Relaxed structures: BiSbTe3

In BiSbTe3, every Te atom was replaced by S or Se. Each began in the structure of BiSbTe3, and the atoms and the lattice relaxed within its symmetry.

BiSbS3 (R3m), relaxed in PBE+D3(BJ) (GPAW):
{"group": "R3m", "cell": {"a": 3.945, "c": 27.249}, "sites": [["Bi", "3a", 0, 0, 0.6], ["S", "3a", 0, 0, 0.0023], ["S", "3a", 0, 0, 0.212], ["S", "3a", 0, 0, 0.7851], ["Sb", "3a", 0, 0, 0.4006]]}
